Relaxed structures: C7H8Se

In C7H8Se, every Se atom was replaced by S or Te. Each began in the structure of C7H8Se, and the atoms and the lattice relaxed within its symmetry.

C7H8Se (P21), relaxed in r2SCAN+rVV10 (our DFT code):
{"group": "P2_1", "cell": {"a": 5.506, "b": 4.807, "c": 12.838, "beta": 97.61}, "sites": [["C", "2a", 0.0182, 0.8476, 0.7915], ["C", "2a", 0.102, 0.5513, 0.6492], ["C", "2a", 0.1068, 0.1533, 0.4118], ["C", "2a", 0.163, 0.6477, 0.7513], ["C", "2a", 0.1893, 0.454, 0.2689], ["C", "2a", 0.2511, 0.353, 0.3714], ["C", "2a", 0.349, 0.6751, 0.2305], ["H", "2a", 0.0665, 0.9237, 0.8711], ["H", "2a", 0.1558, 0.0746, 0.491], ["H", "2a", 0.2142, 0.3955, 0.6177], ["H", "2a", 0.3224, 0.5679, 0.8009], ["H", "2a", 0.338, 0.8658, 0.276], ["H", "2a", 0.3626, 0.5518, 0.0367], ["H", "2a", 0.4137, 0.4322, 0.4195], ["H", "2a", 0.4596, 0.1092, 0.7595], ["Se", "2a", 0.266, 0.8003, 0.0846]]}

C7H8Se (P21), relaxed in HSE06+D3 (VASP):
{"group": "P2_1", "cell": {"a": 5.739, "b": 4.905, "c": 12.718, "beta": 101.92}, "sites": [["C", "2a", 0.0323, 0.874, 0.7852], ["C", "2a", 0.1, 0.5718, 0.6457], ["C", "2a", 0.1181, 0.1474, 0.4168], ["C", "2a", 0.1739, 0.6841, 0.7471], ["C", "2a", 0.1858, 0.4533, 0.2768], ["C", "2a", 0.2601, 0.336, 0.3783], ["C", "2a", 0.341, 0.666, 0.2411], ["H", "2a", 0.0904, 0.9623, 0.8644], ["H", "2a", 0.1765, 0.0564, 0.4955], ["H", "2a", 0.2099, 0.4241, 0.6156], ["H", "2a", 0.3128, 0.8629, 0.2767], ["H", "2a", 0.3413, 0.6217, 0.7977], ["H", "2a", 0.3749, 0.4882, 0.0553], ["H", "2a", 0.4309, 0.3932, 0.4274], ["H", "2a", 0.4716, 0.1136, 0.7326], ["Se", "2a", 0.2836, 0.7478, 0.0878]]}

C7H8S (P21), relaxed in r2SCAN+D3(BJ) (our DFT code):
{"group": "P2_1", "cell": {"a": 5.493, "b": 4.828, "c": 12.402, "beta": 96.42}, "sites": [["C", "2a", 0.0042, 0.8496, 0.8009], ["C", "2a", 0.0968, 0.5536, 0.6546], ["C", "2a", 0.1087, 0.1545, 0.4091], ["C", "2a", 0.1516, 0.6504, 0.7598], ["C", "2a", 0.2001, 0.4545, 0.2623], ["C", "2a", 0.256, 0.3536, 0.368], ["C", "2a", 0.363, 0.6741, 0.2222], ["H", "2a", 0.0468, 0.9251, 0.883], ["H", "2a", 0.153, 0.0755, 0.4907], ["H", "2a", 0.2107, 0.398, 0.6225], ["H", "2a", 0.3083, 0.5705, 0.8113], ["H", "2a", 0.3488, 0.8636, 0.2693], ["H", "2a", 0.3726, 0.5556, 0.0347], ["H", "2a", 0.4162, 0.4316, 0.418], ["H", "2a", 0.446, 0.1079, 0.7649], ["S", "2a", 0.2941, 0.7848, 0.0824]]}

C7H8S (P21), relaxed in rVV10 (our DFT code):
{"group": "P2_1", "cell": {"a": 5.512, "b": 4.894, "c": 12.114, "beta": 96.4}, "sites": [["C", "2a", 0.0128, 0.3521, 0.1982], ["C", "2a", 0.0787, 0.552, 0.6528], ["C", "2a", 0.1298, 0.1474, 0.4124], ["C", "2a", 0.1355, 0.6533, 0.7604], ["C", "2a", 0.2197, 0.4522, 0.263], ["C", "2a", 0.2777, 0.3462, 0.3707], ["C", "2a", 0.3825, 0.6722, 0.2227], ["H", "2a", 0.0313, 0.9305, 0.8859], ["H", "2a", 0.1758, 0.0643, 0.4956], ["H", "2a", 0.1934, 0.3975, 0.6202], ["H", "2a", 0.2946, 0.5773, 0.813], ["H", "2a", 0.3733, 0.8561, 0.2743], ["H", "2a", 0.3947, 0.5809, 0.0265], ["H", "2a", 0.4262, 0.1046, 0.7681], ["H", "2a", 0.4401, 0.4197, 0.4221], ["S", "2a", 0.3046, 0.7967, 0.0803]]}

C7H8S (P21), relaxed in r2SCAN+rVV10 (our DFT code):
{"group": "P2_1", "cell": {"a": 5.487, "b": 4.814, "c": 12.408, "beta": 96.57}, "sites": [["C", "2a", 0.0044, 0.8489, 0.8009], ["C", "2a", 0.0971, 0.5529, 0.6544], ["C", "2a", 0.1086, 0.1547, 0.4095], ["C", "2a", 0.1522, 0.6492, 0.7598], ["C", "2a", 0.2, 0.4547, 0.2624], ["C", "2a", 0.2561, 0.3541, 0.3683], ["C", "2a", 0.3626, 0.6752, 0.2224], ["H", "2a", 0.0471, 0.924, 0.8833], ["H", "2a", 0.1529, 0.0759, 0.4913], ["H", "2a", 0.2116, 0.3972, 0.6223], ["H", "2a", 0.3092, 0.5688, 0.8115], ["H", "2a", 0.3472, 0.8659, 0.2692], ["H", "2a", 0.3719, 0.5538, 0.035], ["H", "2a", 0.4166, 0.433, 0.4184], ["H", "2a", 0.4455, 0.1099, 0.7642], ["S", "2a", 0.2932, 0.7847, 0.0823]]}

C7H8S (P21), relaxed in HSE06+D3 (VASP):
{"group": "P2_1", "cell": {"a": 5.563, "b": 4.916, "c": 12.516, "beta": 98.17}, "sites": [["C", "2a", 0.0001, 0.3491, 0.2002], ["C", "2a", 0.0903, 0.5649, 0.6543], ["C", "2a", 0.1152, 0.1633, 0.41], ["C", "2a", 0.1465, 0.6568, 0.7596], ["C", "2a", 0.2042, 0.4516, 0.2641], ["C", "2a", 0.2613, 0.3551, 0.3696], ["C", "2a", 0.3652, 0.6655, 0.2251], ["H", "2a", 0.0438, 0.9206, 0.8822], ["H", "2a", 0.1603, 0.0884, 0.4918], ["H", "2a", 0.2038, 0.4152, 0.6226], ["H", "2a", 0.3037, 0.578, 0.8114], ["H", "2a", 0.3473, 0.8546, 0.2694], ["H", "2a", 0.3849, 0.5403, 0.0418], ["H", "2a", 0.4214, 0.4317, 0.4204], ["H", "2a", 0.4449, 0.1035, 0.7572], ["S", "2a", 0.3019, 0.7645, 0.0856]]}

C7H8Te (P21), relaxed in r2SCAN+D3(BJ) (our DFT code):
{"group": "P2_1", "cell": {"a": 5.515, "b": 4.849, "c": 13.722, "beta": 97.11}, "sites": [["C", "2a", 0.0369, 0.8496, 0.7712], ["C", "2a", 0.104, 0.1491, 0.4164], ["C", "2a", 0.109, 0.5512, 0.6374], ["C", "2a", 0.1751, 0.4525, 0.282], ["C", "2a", 0.1779, 0.6511, 0.7314], ["C", "2a", 0.2443, 0.3479, 0.3766], ["C", "2a", 0.3319, 0.6731, 0.2449], ["H", "2a", 0.0929, 0.9274, 0.8447], ["H", "2a", 0.1598, 0.0682, 0.4893], ["H", "2a", 0.2183, 0.3962, 0.6066], ["H", "2a", 0.3238, 0.86, 0.2888], ["H", "2a", 0.3408, 0.5753, 0.7754], ["H", "2a", 0.3702, 0.5494, 0.0473], ["H", "2a", 0.4101, 0.4236, 0.419], ["H", "2a", 0.4774, 0.1084, 0.7482], ["Te", "2a", 0.2426, 0.8199, 0.096]]}

C7H8Te (P21), relaxed in rVV10 (our DFT code):
{"group": "P2_1", "cell": {"a": 5.583, "b": 4.938, "c": 13.086, "beta": 98.35}, "sites": [["C", "2a", 0.02, 0.8586, 0.7736], ["C", "2a", 0.0872, 0.5481, 0.6372], ["C", "2a", 0.1296, 0.1352, 0.4207], ["C", "2a", 0.1609, 0.6597, 0.7347], ["C", "2a", 0.1968, 0.4499, 0.2835], ["C", "2a", 0.27, 0.3339, 0.3816], ["C", "2a", 0.3544, 0.6674, 0.2465], ["H", "2a", 0.0794, 0.9462, 0.8497], ["H", "2a", 0.1884, 0.0456, 0.4965], ["H", "2a", 0.1959, 0.3929, 0.6068], ["H", "2a", 0.3275, 0.5925, 0.782], ["H", "2a", 0.3606, 0.8456, 0.297], ["H", "2a", 0.3831, 0.5909, 0.0319], ["H", "2a", 0.4391, 0.4002, 0.4274], ["H", "2a", 0.4591, 0.096, 0.7521], ["Te", "2a", 0.2463, 0.8399, 0.0916]]}

C7H8Te (P21), relaxed in r2SCAN+rVV10 (our DFT code):
{"group": "P2_1", "cell": {"a": 5.503, "b": 4.831, "c": 13.709, "beta": 96.89}, "sites": [["C", "2a", 0.0373, 0.8483, 0.7718], ["C", "2a", 0.1024, 0.1483, 0.4162], ["C", "2a", 0.1104, 0.5491, 0.6376], ["C", "2a", 0.1744, 0.4525, 0.2814], ["C", "2a", 0.1787, 0.6488, 0.7318], ["C", "2a", 0.243, 0.3481, 0.3761], ["C", "2a", 0.3317, 0.6738, 0.2441], ["H", "2a", 0.0931, 0.9261, 0.8454], ["H", "2a", 0.1578, 0.0675, 0.4893], ["H", "2a", 0.2202, 0.3933, 0.6067], ["H", "2a", 0.3259, 0.8605, 0.2888], ["H", "2a", 0.3417, 0.5726, 0.7759], ["H", "2a", 0.3679, 0.556, 0.0454], ["H", "2a", 0.4088, 0.425, 0.4186], ["H", "2a", 0.4777, 0.1075, 0.7505], ["Te", "2a", 0.2389, 0.8253, 0.0957]]}

C7H8Te (P21), held on the lattice of C7H8Se, relaxed in r2SCAN+D3(BJ) (our DFT code):
{"group": "P2_1", "cell": {"a": 5.521, "b": 4.814, "c": 12.869, "beta": 97.82}, "sites": [["C", "2a", 0.0325, 0.8632, 0.7727], ["C", "2a", 0.1009, 0.5432, 0.6361], ["C", "2a", 0.1176, 0.1281, 0.4216], ["C", "2a", 0.1749, 0.6608, 0.7335], ["C", "2a", 0.1863, 0.4519, 0.2841], ["C", "2a", 0.2596, 0.3308, 0.3823], ["C", "2a", 0.3459, 0.6729, 0.2466], ["H", "2a", 0.092, 0.9554, 0.8488], ["H", "2a", 0.1761, 0.0333, 0.4972], ["H", "2a", 0.211, 0.385, 0.6057], ["H", "2a", 0.3429, 0.5957, 0.7806], ["H", "2a", 0.3507, 0.8544, 0.2975], ["H", "2a", 0.3743, 0.588, 0.0324], ["H", "2a", 0.43, 0.396, 0.4278], ["H", "2a", 0.4667, 0.1, 0.7511], ["Te", "2a", 0.2417, 0.8441, 0.0917]]}

C7H8Te (P21), held on the lattice of C7H8Se, relaxed in rVV10 (our DFT code):
{"group": "P2_1", "cell": {"a": 5.527, "b": 4.888, "c": 12.531, "beta": 97.59}, "sites": [["C", "2a", 0.0275, 0.869, 0.7735], ["C", "2a", 0.0937, 0.5395, 0.6361], ["C", "2a", 0.1275, 0.1184, 0.4231], ["C", "2a", 0.1705, 0.6652, 0.7347], ["C", "2a", 0.1949, 0.4506, 0.2844], ["C", "2a", 0.2703, 0.322, 0.3839], ["C", "2a", 0.3561, 0.6694, 0.2461], ["H", "2a", 0.0892, 0.9679, 0.8503], ["H", "2a", 0.1876, 0.0184, 0.4999], ["H", "2a", 0.2036, 0.3799, 0.606], ["H", "2a", 0.3409, 0.6051, 0.783], ["H", "2a", 0.3708, 0.8441, 0.3016], ["H", "2a", 0.3848, 0.6208, 0.021], ["H", "2a", 0.443, 0.3816, 0.4307], ["H", "2a", 0.4588, 0.0925, 0.7573], ["Te", "2a", 0.2396, 0.8586, 0.0884]]}

C7H8Te (P21), held on the lattice of C7H8Se, relaxed in r2SCAN+rVV10 (our DFT code):
{"group": "P2_1", "cell": {"a": 5.511, "b": 4.8, "c": 12.843, "beta": 97.8}, "sites": [["C", "2a", 0.0318, 0.8624, 0.7735], ["C", "2a", 0.1007, 0.5412, 0.6366], ["C", "2a", 0.1176, 0.1273, 0.4216], ["C", "2a", 0.1744, 0.659, 0.7343], ["C", "2a", 0.1869, 0.4522, 0.2837], ["C", "2a", 0.2598, 0.3312, 0.3823], ["C", "2a", 0.3468, 0.6738, 0.2461], ["H", "2a", 0.0912, 0.9548, 0.8498], ["H", "2a", 0.1758, 0.0324, 0.4975], ["H", "2a", 0.211, 0.382, 0.6063], ["H", "2a", 0.3424, 0.5932, 0.7818], ["H", "2a", 0.3535, 0.8551, 0.2977], ["H", "2a", 0.3727, 0.5929, 0.0309], ["H", "2a", 0.4302, 0.3974, 0.4282], ["H", "2a", 0.4657, 0.0997, 0.7525], ["Te", "2a", 0.2398, 0.8483, 0.0915]]}
